Ba2AuIn3Al4 (P-4m2)

The starting structure is a calculated one from the Alexandria database (agm004536041).

Method
Structure relaxed by PBEsol in a DFT program. Relaxed separately: the machine-learned potential PET-OMat-S, r2SCAN and the hybrid HISS.

Computing times, on virtual CPUs of a shared AMD EPYC server
Method | k-points | One run
PBEsol | 7×7×3 | 55 s on 1 CPU
r2SCAN | 7×7×3 | 39 s on 1 CPU
HISS | 7×7×3 | 59 s on 6 CPUs
HSE06 | 7×7×3 | 60 s on 6 CPUs
PET-OMat-S | n/a | under 1 s on 1 CPU
One run is the wall time to compute the 10-atom cell from scratch, at fixed geometry with those k-points, plus any analysis of its bands, orbitals and charges, which differs between methods.

HISS tends to make a metal's bands too wide and its moments too large, so a GGA is often nearer to measurement. HISS is a doubly range-separated hybrid on PBE, with exact exchange only at middle range. The density of states is a broadened average over interpolated bands, and can be 20% or more from the value at the Fermi level itself.

Properties
Method | Formation energy (eV/atom) | Density of states within 0.4 eV of E_F (states/eV per atom)
PBEsol | −0.367 | 0.37
PET-OMat-S | −0.335 | n/a
r2SCAN | −0.421 | 0.36
HISS | n/a | 0.26

Stability
At 0 K, PBEsol finds a vibration that is very soft or unstable.

Structure
{"space_group": "P-4m2 (No. 115)", "abc_angstrom": [4.664, 4.664, 11.378], "angles": [90, 90, 90], "sites": [["Al", "1c", 0.5, 0.5, 0.5], ["Al", "1d", 0, 0, 0.5], ["Al", "2g", 0.5, 0, 0.1201], ["In", "1b", 0.5, 0.5, 0], ["In", "2g", 0.5, 0, 0.3621], ["Ba", "2g", 0, 0.5, 0.2453], ["Au", "1a", 0, 0, 0]]}